Relaxed structures: Al5As4Sb

One point defect at a time was put into Al5As4Sb: Sb-on-Al antisite (next to 4 As); As vacancy (site 1 of 2); Li interstitial. The perfect cell has 30 atoms. Its lattice was held, and the atoms relaxed.

Al5As4Sb (Imm2), relaxed in SG4 (VASP):
{"group": "Imm2", "cell": {"a": 4.075, "b": 20.39, "c": 5.753}, "sites": [["Al", "2a", 0, 0, 0.0312], ["Al", "4d", 0, 0.1999, 0.9927], ["Al", "4d", 0, 0.3925, 0.9923], ["As", "4d", 0, 0.1036, 0.2508], ["As", "4d", 0, 0.2965, 0.2498], ["Sb", "2b", 0, 0.5, 0.248]]}

Al5As4Sb (Imm2), relaxed in r2SCAN+rVV10 (our DFT code):
{"group": "Imm2", "cell": {"a": 4.074, "b": 20.391, "c": 5.755}, "sites": [["Al", "2a", 0, 0, 0.0304], ["Al", "4d", 0, 0.2, 0.9931], ["Al", "4d", 0, 0.3928, 0.9923], ["As", "4d", 0, 0.1036, 0.2506], ["As", "4d", 0, 0.2968, 0.2495], ["Sb", "2b", 0, 0.5, 0.2486]]}

A neutral Sb-on-Al antisite (next to 4 As) in Al5As4Sb (Imm2), 30-atom cell, relaxed in r2SCAN (our DFT code):
30
Lattice="-4.0845 0 -5.7704 -8.169 0 5.7704 -2.0422 10.2204 -2.8852" pbc="T T T"
As -6.103 8.127 -7.245
Al -8.128 8.036 -5.86
Al -4.124 4.071 -5.774
Al -4.144 8.071 -5.745
Al -4.078 0.017 -5.621
As -7.905 6.026 -4.512
As -4.101 2.102 -4.306
As -4.086 6.071 -4.328
Sb -8.172 10.183 -4.319
Sb -10.203 6.201 -2.953
Al -6.133 2.157 -2.908
Al -6.079 6.112 -2.915
Al -2.086 6.129 -2.919
Al -6.145 10.213 -2.676
As -2.02 4.124 -1.487
Sb -10.18 0.011 -1.428
Sb -2.077 0.033 -1.41
As -10.243 3.982 -1.364
As -6.12 4.131 -1.444
As -6.128 8.081 -1.425
As -10.245 8.365 -1.223
Al -4.043 4.024 -0.092
Al -8.169 4.052 -0.065
Al -8.16 8.074 -0.023
Al -8.163 0.068 0.19
As -8.408 6.049 1.277
As -8.155 2.144 1.45
As -4.083 2.111 1.458
Al -6.127 2.146 2.818
Al -10.204 2.175 2.816

A neutral Sb-on-Al antisite (next to 4 As) in Al5As4Sb (Imm2), 30-atom cell, relaxed in PBEsol (our DFT code):
30
Lattice="-4.0805 0 -5.7618 -8.1609 0 5.7618 -2.0402 10.2075 -2.8809" pbc="T T T"
As -6.098 8.123 -7.235
Al -8.12 8.024 -5.851
Al -4.123 4.069 -5.765
Al -4.148 8.056 -5.732
Al -4.074 0.021 -5.618
As -7.901 6.012 -4.503
As -4.097 2.101 -4.301
As -4.081 6.061 -4.316
Sb -8.163 10.166 -4.315
Sb -10.188 6.2 -2.951
Al -6.126 2.153 -2.902
Al -6.074 6.105 -2.908
Al -2.084 6.126 -2.908
Al -6.14 10.199 -2.668
As -2.018 4.121 -1.484
Sb -10.169 0.018 -1.434
Sb -2.078 0.035 -1.412
As -10.235 3.992 -1.364
As -6.113 4.127 -1.441
As -6.121 8.07 -1.421
As -10.238 8.344 -1.219
Al -8.159 4.044 -0.069
Al -4.04 4.011 -0.095
Al -8.147 8.061 -0.019
Al -8.155 0.061 0.187
As -8.392 6.037 1.286
As -8.147 2.137 1.445
As -4.077 2.107 1.457
Al -10.194 2.173 2.807
Al -6.121 2.153 2.81

A neutral Sb-on-Al antisite (next to 4 As) in Al5As4Sb (Imm2), 30-atom cell, relaxed in r2SCAN+rVV10 (our DFT code):
30
Lattice="-4.0742 0 -5.7555 -8.1484 0 5.7555 -2.0371 10.1954 -2.8777" pbc="T T T"
As -6.088 8.108 -7.227
Al -4.113 4.066 -5.763
Al -8.107 8.008 -5.843
Al -4.139 8.05 -5.725
Al -4.069 0.018 -5.607
As -7.88 5.999 -4.502
As -4.089 2.1 -4.299
As -4.075 6.055 -4.313
Sb -8.151 10.151 -4.308
Sb -10.174 6.205 -2.953
Al -6.116 2.148 -2.901
Al -6.063 6.092 -2.905
Al -2.081 6.114 -2.908
Al -6.132 10.183 -2.663
As -2.014 4.112 -1.485
Sb -10.153 0.018 -1.425
Sb -2.076 0.034 -1.405
As -10.218 3.993 -1.374
As -6.103 4.116 -1.44
As -6.113 8.055 -1.418
As -10.222 8.35 -1.205
Al -8.149 4.044 -0.072
Al -4.031 4.005 -0.094
Al -8.138 8.054 -0.017
Al -8.142 0.066 0.194
As -8.387 6.03 1.277
As -8.136 2.141 1.442
As -4.072 2.102 1.456
Al -6.114 2.149 2.807
Al -10.178 2.169 2.806

A neutral Sb-on-Al antisite (next to 4 As) in Al5As4Sb (Imm2), 30-atom cell, relaxed in HSE06 (our DFT code):
30
Lattice="-4.0882 0 -5.7702 -8.1765 0 5.7702 -2.0441 10.2222 -2.8851" pbc="T T T"
As -6.11 8.129 -7.244
Al -8.136 8.035 -5.856
Al -4.128 4.073 -5.776
Al -4.149 8.077 -5.742
Al -4.082 0.016 -5.625
As -7.92 6.022 -4.507
As -4.104 2.101 -4.308
As -4.089 6.073 -4.328
Sb -8.179 10.183 -4.318
Sb -10.214 6.21 -2.95
Al -6.138 2.153 -2.908
Al -6.084 6.111 -2.917
Al -2.088 6.131 -2.918
Al -6.151 10.214 -2.677
As -2.022 4.123 -1.488
Sb -10.189 0.012 -1.426
Sb -2.08 0.035 -1.408
As -10.253 3.994 -1.375
As -6.123 4.129 -1.446
As -6.132 8.082 -1.425
As -10.254 8.368 -1.217
Al -4.046 4.021 -0.092
Al -8.177 4.055 -0.07
Al -8.166 8.078 -0.019
Al -8.17 0.067 0.19
As -8.408 6.049 1.283
As -8.164 2.147 1.447
As -4.087 2.108 1.459
Al -6.135 2.145 2.817
Al -10.214 2.172 2.815

A neutral As vacancy (site 1 of 2) in Al5As4Sb (Imm2), 30-atom cell, spin-polarized, relaxed in r2SCAN (our DFT code):
29
Lattice="-4.0845 0 -5.7704 -8.169 0 5.7704 -2.0422 10.2204 -2.8852" pbc="T T T"
Al -6.207 10.168 -8.542
As -6.184 8.077 -7.193
Al -8.223 8.097 -5.728
As -4.094 2.038 -4.353
As -8.13 6.048 -4.356
Sb -4.173 10.162 -4.383
As -4.091 5.99 -4.347
Al -6.096 2.157 -2.877
Al -6.113 6.137 -2.916
Al -10.149 6.166 -2.878
As -1.921 3.963 -1.637
As -6.057 4.147 -1.428
As -10.098 4.154 -1.36
As -6.132 8.122 -1.432
As -10.25 8.191 -1.441
Sb -6.35 0.081 -1.247
Al -12.235 4.011 -0.077
Al -3.95 4.053 -0.123
Al -12.285 7.956 -0.05
Al -8.184 8.082 -0.049
Al -8.007 4.082 0.101
Al -4.153 0.02 0.167
Al -8.465 0.341 0.486
As -4.021 2.136 1.427
As -8.136 6.12 1.492
Al -10.027 1.926 2.515
Al -6.114 2.342 2.727
Al -10.221 6.077 2.855
Sb -6.198 0.124 4.25

A neutral As vacancy (site 1 of 2) in Al5As4Sb (Imm2), 30-atom cell, spin-polarized, relaxed in PBEsol (our DFT code):
29
Lattice="-4.0805 0 -5.7618 -8.1609 0 5.7618 -2.0402 10.2075 -2.8809" pbc="T T T"
Al -6.194 10.152 -8.537
As -6.175 8.067 -7.181
Al -8.214 8.084 -5.715
As -8.12 6.026 -4.353
Sb -4.173 10.152 -4.386
As -4.102 2.032 -4.348
As -4.085 5.971 -4.338
Al -6.105 2.16 -2.864
Al -10.124 6.146 -2.851
Al -6.11 6.124 -2.909
As -1.901 3.953 -1.647
As -6.054 4.142 -1.41
As -6.119 8.116 -1.435
As -10.231 8.203 -1.441
As -10.042 4.127 -1.331
Sb -6.37 0.078 -1.241
Al -12.199 3.999 -0.09
Al -3.932 4.035 -0.139
Al -12.267 7.939 -0.051
Al -8.165 8.077 -0.038
Al -4.162 0.031 0.168
Al -7.947 3.97 0.207
Al -8.481 0.373 0.487
As -4.038 2.139 1.43
As -8.113 6.1 1.495
Al -10.026 1.937 2.506
Al -6.211 2.409 2.628
Al -10.203 6.071 2.845
Sb -6.203 0.178 4.203

A neutral As vacancy (site 1 of 2) in Al5As4Sb (Imm2), 30-atom cell, spin-polarized, relaxed in r2SCAN+rVV10 (our DFT code):
29
Lattice="-4.0742 0 -5.7555 -8.1484 0 5.7555 -2.0371 10.1954 -2.8777" pbc="T T T"
Al -6.193 10.143 -8.521
As -6.17 8.058 -7.174
Al -8.202 8.077 -5.712
Sb -4.164 10.14 -4.377
As -4.084 2.033 -4.341
As -8.109 6.03 -4.345
As -4.081 5.973 -4.334
Al -6.083 2.155 -2.869
Al -6.099 6.12 -2.906
Al -10.119 6.151 -2.865
As -1.912 3.954 -1.635
As -10.064 4.14 -1.35
As -6.044 4.136 -1.419
As -6.114 8.103 -1.43
As -10.223 8.175 -1.437
Sb -6.336 0.08 -1.245
Al -12.2 4 -0.078
Al -3.936 4.04 -0.127
Al -12.254 7.935 -0.049
Al -8.161 8.061 -0.046
Al -7.979 4.043 0.128
Al -4.144 0.023 0.168
Al -8.446 0.341 0.477
As -4.015 2.133 1.425
As -8.113 6.101 1.49
Al -9.999 1.93 2.505
Al -6.123 2.352 2.699
Al -10.195 6.064 2.846
Sb -6.187 0.132 4.229

A neutral As vacancy (site 1 of 2) in Al5As4Sb (Imm2), 30-atom cell, spin-polarized, relaxed in HSE06 (our DFT code):
29
Lattice="-4.0882 0 -5.7702 -8.1765 0 5.7702 -2.0441 10.2222 -2.8851" pbc="T T T"
Al -6.215 10.167 -8.546
As -6.192 8.078 -7.191
Al -8.232 8.106 -5.722
As -8.137 6.05 -4.357
Sb -4.18 10.162 -4.382
As -4.094 2.033 -4.35
As -4.094 5.99 -4.349
Al -6.101 2.151 -2.875
Al -6.117 6.141 -2.917
Al -10.156 6.17 -2.877
As -1.919 3.955 -1.643
As -6.057 4.147 -1.432
As -10.108 4.157 -1.357
As -6.137 8.125 -1.43
As -10.26 8.196 -1.441
Sb -6.366 0.085 -1.238
Al -12.248 4.006 -0.075
Al -3.948 4.053 -0.126
Al -12.296 7.96 -0.049
Al -8.193 8.089 -0.049
Al -8.01 4.099 0.093
Al -4.162 0.019 0.162
Al -8.487 0.341 0.488
As -4.024 2.135 1.424
As -8.143 6.125 1.496
Al -10.029 1.913 2.508
Al -6.111 2.343 2.733
Al -10.232 6.075 2.858
Sb -6.208 0.124 4.249

A neutral Li interstitial in Al5As4Sb (Imm2), 30-atom cell, relaxed in r2SCAN (our DFT code):
31
Lattice="-4.0845 0 -5.7704 -8.169 0 5.7704 -2.0422 10.2204 -2.8852" pbc="T T T"
Al -6.145 10.127 -8.511
As -6.127 8.026 -7.248
Al -8.168 7.958 -5.868
As -8.165 6.005 -4.376
As -4.085 6.024 -4.364
Sb -4.089 10.143 -4.374
Sb -8.161 10.152 -4.392
As -4.098 2.059 -4.35
Al -6.155 2.126 -2.967
Al -10.202 6.078 -2.997
Al -6.126 6.065 -2.973
Al -10.188 10.121 -2.76
Al -6.131 10.148 -2.747
As -10.215 4.094 -1.495
As -6.111 4.087 -1.5
As -2.054 4.102 -1.481
As -10.222 8.019 -1.486
As -6.119 8.032 -1.491
Al -4.087 4.035 -0.081
Al -12.294 4.075 -0.072
Al -8.119 4.062 -0.09
Al -8.161 7.902 -0.147
Al -12.256 7.963 -0.097
Li -10.223 2.05 -0.038
Sb -8.175 10.095 1.347
As -8.169 2.049 1.411
As -4.075 2.053 1.383
As -8.173 6.005 1.405
Al -6.093 2.119 2.757
Al -10.215 6.066 2.802
Al -10.212 2.129 2.855

A neutral Li interstitial in Al5As4Sb (Imm2), 30-atom cell, relaxed in PBEsol (our DFT code):
31
Lattice="-4.0805 0 -5.7618 -8.1609 0 5.7618 -2.0402 10.2075 -2.8809" pbc="T T T"
Al -6.135 10.119 -8.498
As -6.121 8.02 -7.235
Al -8.16 7.946 -5.859
As -8.156 5.995 -4.369
As -4.08 6.014 -4.356
Sb -8.153 10.137 -4.385
Sb -4.084 10.129 -4.368
As -4.097 2.057 -4.339
Al -6.153 2.123 -2.957
Al -10.192 6.078 -2.996
Al -6.12 6.061 -2.969
Al -10.182 10.113 -2.756
Al -6.125 10.136 -2.743
As -10.205 4.096 -1.494
As -6.106 4.087 -1.497
As -2.052 4.101 -1.479
As -10.216 8.012 -1.483
As -6.11 8.023 -1.49
Al -8.153 7.88 -0.154
Al -4.082 4.029 -0.084
Al -12.279 4.067 -0.073
Al -8.115 4.053 -0.091
Al -12.245 7.951 -0.096
Li -10.212 2.042 -0.042
Sb -8.168 10.072 1.339
As -8.158 2.047 1.413
As -4.071 2.051 1.379
As -8.168 5.993 1.406
Al -6.083 2.114 2.762
Al -10.206 6.064 2.8
Al -10.202 2.126 2.851

A neutral Li interstitial in Al5As4Sb (Imm2), 30-atom cell, relaxed in SG4 (VASP):
31
Lattice="-4.075 0 -5.7528 -8.15 0 5.7528 -2.0375 10.1948 -2.8764" pbc="T T T"
Al -6.124 10.112 -8.479
As -6.112 8.01 -7.225
Al -8.148 7.931 -5.851
As -8.143 5.983 -4.363
Sb -8.143 10.125 -4.38
Sb -4.078 10.119 -4.363
As -4.095 2.058 -4.328
As -4.074 6.002 -4.348
Al -6.149 2.128 -2.952
Al -10.178 6.072 -2.997
Al -6.111 6.052 -2.968
Al -10.172 10.104 -2.746
Al -6.118 10.124 -2.732
As -10.191 4.1 -1.491
As -6.098 4.086 -1.492
As -2.048 4.1 -1.474
As -10.204 8 -1.483
As -6.1 8.01 -1.489
Al -8.143 7.856 -0.161
Al -8.106 4.043 -0.092
Al -4.077 4.023 -0.086
Al -12.26 4.058 -0.074
Al -12.229 7.937 -0.095
Li -10.198 2.036 -0.044
Sb -8.157 10.051 1.328
As -8.143 2.047 1.417
As -4.065 2.051 1.376
As -8.159 5.978 1.406
Al -10.188 2.131 2.843
Al -6.071 2.118 2.762
Al -10.193 6.057 2.795

A neutral Li interstitial in Al5As4Sb (Imm2), 30-atom cell, relaxed in r2SCAN+rVV10 (our DFT code):
31
Lattice="-4.0742 0 -5.7555 -8.1484 0 5.7555 -2.0371 10.1954 -2.8777" pbc="T T T"
Al -6.129 10.103 -8.487
As -6.112 8.006 -7.228
Al -8.148 7.936 -5.852
As -8.144 5.988 -4.364
As -4.074 6.008 -4.352
Sb -8.14 10.127 -4.382
Sb -4.079 10.118 -4.364
As -4.088 2.055 -4.337
Al -6.14 2.122 -2.958
Al -10.176 6.065 -2.991
Al -6.111 6.051 -2.967
Al -10.162 10.097 -2.752
Al -6.116 10.123 -2.738
As -10.19 4.087 -1.491
As -6.095 4.079 -1.496
As -2.049 4.095 -1.477
As -10.197 7.999 -1.482
As -6.103 8.011 -1.487
Al -4.077 4.024 -0.083
Al -12.263 4.065 -0.073
Al -8.099 4.051 -0.091
Al -12.225 7.942 -0.096
Al -8.141 7.879 -0.147
Li -10.197 2.044 -0.039
Sb -8.155 10.068 1.341
As -8.148 2.045 1.408
As -4.065 2.048 1.379
As -8.153 5.988 1.403
Al -10.186 2.126 2.85
Al -6.078 2.115 2.751
Al -10.189 6.053 2.794

A neutral Li interstitial in Al5As4Sb (Imm2), 30-atom cell, relaxed in HSE06 (our DFT code):
31
Lattice="-4.0882 0 -5.7702 -8.1765 0 5.7702 -2.0441 10.2222 -2.8851" pbc="T T T"
Al -6.148 10.128 -8.52
As -6.131 8.029 -7.247
Al -8.178 7.962 -5.863
As -4.099 2.055 -4.351
As -8.173 6.005 -4.377
As -4.088 6.023 -4.365
Sb -4.091 10.144 -4.375
Sb -8.168 10.153 -4.39
Al -6.164 2.123 -2.959
Al -10.213 6.088 -2.999
Al -6.134 6.07 -2.975
Al -10.2 10.125 -2.766
Al -6.136 10.149 -2.754
As -10.223 4.1 -1.497
As -6.117 4.09 -1.501
As -2.056 4.104 -1.484
As -10.23 8.024 -1.485
As -6.124 8.035 -1.491
Al -4.092 4.032 -0.081
Al -12.305 4.07 -0.072
Al -8.131 4.059 -0.088
Al -8.171 7.903 -0.142
Al -12.269 7.965 -0.093
Li -10.228 2.051 -0.043
Sb -8.18 10.094 1.346
As -8.173 2.049 1.411
As -4.079 2.051 1.383
As -8.18 6.005 1.405
Al -6.099 2.117 2.77
Al -10.226 6.072 2.801
Al -10.221 2.125 2.859
